Relaxed structures: MnFe5Co2

Films of MnFe5Co2 with (010) faces were cut to different thicknesses. Each has the bulk's composition, and bare surfaces. Indices refer to the conventional cell of the ordered crystal (Cmm2). The in-plane lattice was held at the bulk's, and all atoms relaxed.

MnFe5Co2 (Cmm2), spin-polarized, relaxed in r2SCAN (doubtful):
{"group": "Cmm2", "cell": {"a": 2.894, "b": 4.065, "c": 16.217}, "sites": [["Co", "2a", 0, 0, 0.0033], ["Co", "2b", 0, 0.5, 0.1241], ["Fe", "2a", 0, 0, 0.2443], ["Fe", "2a", 0, 0, 0.4931], ["Fe", "2a", 0, 0, 0.7576], ["Fe", "2b", 0, 0.5, 0.3687], ["Fe", "2b", 0, 0.5, 0.8832], ["Mn", "2b", 0, 0.5, 0.6259]]}

The (010) surface of MnFe5Co2 (Cmm2), 3.9 Å film, spin-polarized, relaxed in PBEsol (doubtful):
16
Lattice="2.7709 0 0 0 15.829 0 0 0 14.9709" pbc="T T F"
Fe 1.385 3.916 6.498
Fe 0 5.929 6.53
Fe 1.385 7.901 6.488
Fe 1.385 11.895 6.496
Fe 0 13.885 6.495
Co 1.385 0.009 6.561
Co 0 1.973 6.556
Mn 0 9.894 6.672
Mn 1.385 9.894 8.299
Co 0 0.009 8.41
Co 1.385 1.973 8.415
Fe 1.385 5.929 8.44
Fe 0 3.916 8.473
Fe 0 7.901 8.483
Fe 0 11.895 8.475
Fe 1.385 13.885 8.476

The (010) surface of MnFe5Co2 (Cmm2), 3.9 Å film, spin-polarized, relaxed in r2SCAN (doubtful):
16
Lattice="2.8345 0 0 0 16.0558 0 0 0 14.9709" pbc="T T F"
Mn 0 10.049 6.36
Co 1.417 0.07 6.549
Fe 1.417 3.894 6.451
Fe 0 5.882 6.495
Fe 1.417 7.85 6.546
Fe 0 14.222 6.462
Co 0 1.994 6.554
Fe 1.417 12.235 6.555
Co 0 0.07 8.422
Co 1.417 1.994 8.417
Fe 0 7.85 8.425
Fe 0 12.235 8.415
Fe 0 3.894 8.52
Fe 1.417 5.882 8.476
Fe 1.417 14.222 8.509
Mn 1.417 10.049 8.61

The (010) surface of MnFe5Co2 (Cmm2), 5.9 Å film, spin-polarized, relaxed in PBEsol (doubtful):
24
Lattice="2.7709 0 0 0 15.829 0 0 0 16.9417" pbc="T T F"
Fe 1.385 3.919 6.463
Fe 0 5.941 6.492
Fe 1.385 7.926 6.508
Fe 1.385 11.873 6.51
Fe 0 13.877 6.472
Co 1.385 0.017 6.564
Co 0 1.961 6.561
Mn 0 9.889 6.588
Co 1.385 2.002 8.471
Fe 0 3.947 8.471
Fe 1.385 5.923 8.471
Fe 0 7.89 8.471
Mn 1.385 9.889 8.471
Fe 0 11.892 8.471
Fe 1.385 13.872 8.471
Co 0 15.812 8.471
Co 1.385 0.017 10.378
Co 0 1.961 10.38
Fe 0 5.941 10.449
Fe 1.385 7.926 10.434
Mn 0 9.889 10.354
Fe 1.385 11.873 10.432
Fe 1.385 3.919 10.479
Fe 0 13.877 10.47

The (010) surface of MnFe5Co2 (Cmm2), 7.9 Å film, spin-polarized, relaxed in PBEsol (doubtful):
32
Lattice="2.7709 0 0 0 15.829 0 0 0 18.9126" pbc="T T F"
Fe 1.385 3.914 6.461
Fe 0 5.922 6.503
Fe 1.385 7.881 6.468
Fe 1.385 11.912 6.47
Fe 0 13.9 6.459
Co 1.385 0.032 6.563
Co 0 1.963 6.557
Mn 0 9.891 6.664
Co 1.385 1.985 8.458
Fe 0 3.944 8.455
Fe 1.385 5.94 8.46
Fe 0 7.913 8.458
Mn 1.385 9.892 8.453
Fe 0 11.881 8.454
Fe 1.385 13.853 8.456
Co 0 15.81 8.458
Co 0 1.985 10.454
Fe 1.385 3.944 10.458
Fe 0 5.94 10.452
Fe 1.385 7.913 10.455
Mn 0 9.892 10.46
Fe 1.385 11.881 10.459
Fe 0 13.853 10.456
Co 1.385 15.81 10.454
Mn 1.385 9.891 12.249
Co 0 0.032 12.349
Co 1.385 1.963 12.356
Fe 1.385 5.922 12.41
Fe 0 7.881 12.445
Fe 0 11.912 12.443
Fe 0 3.914 12.452
Fe 1.385 13.9 12.453

The (010) surface of MnFe5Co2 (Cmm2), 9.9 Å film, spin-polarized, relaxed in PBEsol (doubtful):
40
Lattice="2.7709 0 0 0 15.829 0 0 0 20.8835" pbc="T T F"
Fe 1.385 3.913 6.448
Fe 0 13.901 6.445
Fe 0 5.922 6.486
Fe 1.385 7.887 6.471
Fe 1.385 11.908 6.468
Co 1.385 0.029 6.565
Co 0 1.964 6.558
Mn 0 9.894 6.698
Fe 0 3.947 8.446
Fe 1.385 13.855 8.443
Co 1.385 1.997 8.46
Fe 1.385 5.942 8.456
Fe 0 7.913 8.457
Mn 1.385 9.892 8.497
Fe 0 11.878 8.451
Co 0 15.811 8.468
Co 0 1.958 10.442
Fe 1.385 3.941 10.442
Fe 0 5.94 10.442
Fe 1.385 7.926 10.442
Mn 0 9.89 10.442
Fe 1.385 11.865 10.442
Fe 0 13.849 10.442
Co 1.385 15.82 10.442
Co 1.385 1.997 12.424
Fe 0 3.947 12.437
Fe 1.385 5.942 12.428
Fe 0 7.913 12.427
Mn 1.385 9.892 12.387
Fe 0 11.878 12.432
Fe 1.385 13.855 12.44
Co 0 15.811 12.415
Mn 0 9.894 14.186
Co 1.385 0.029 14.318
Co 0 1.964 14.326
Fe 1.385 3.913 14.436
Fe 0 5.922 14.398
Fe 1.385 7.887 14.412
Fe 1.385 11.908 14.415
Fe 0 13.901 14.438
